Crystal record: AlGa3Sb2As2 (Fmm2)

This crystal was modelled from AlAs (F-43m) by making a 1 + 1 superlattice of As and Sb (001) planes, then replacing 75% of the Al by Ga in an ordered pattern.

How was it computed?
Structure relaxed by PBE in the program VASP. Relaxed separately: the machine-learned potential PET-OMat-S.

Computing times, on virtual CPUs of a shared server
Method | k-points | One run
PBE (VASP) | 4×4×4 | 88 s on 1 CPU
HSE03 (VASP) | 3×3×3 | 5.8 min on 6 CPUs
PET-OMat-S | n/a | under 1 s on 1 CPU
One run is the wall time to compute the 8-atom cell from scratch, at fixed geometry with those k-points, plus any analysis of its bands, orbitals and charges, which differs between methods.

Where are the atoms?
Orthorhombic, Fmm2 (No. 42), with a = 8.460 Å, b = 8.464 Å, c = 11.995 Å
Ga 8b (1/4, 1/4, 0.4914), 4a (0, 0, 0.2571)
Al 4a (0, 0, 0.7609)
Sb 8c (0, 0.251, 0.1249)
As 8d (0.249, 0, 0.3746)

Al has 2 As at 2.52 and 2 Sb at 2.66 Å; Ga has 2 As at 2.54 and 2 Sb at 2.65 Å.

What does the calculation predict?
Method | Formation energy (eV/atom) | Volume per atom (Å³) | Bulk modulus (GPa)
PBE | −0.238 | 26.84 | 50
PET-OMat-S | −0.227 | 26.85 | 52

It has no band gap in PBE.

What is known of its stability?
At 0 K, PBE finds no imaginary vibration at the zone centre. Its PBE energy of mixing from Al2SbAs and Ga2SbAs in the P-4m2 structure is +3 meV/atom.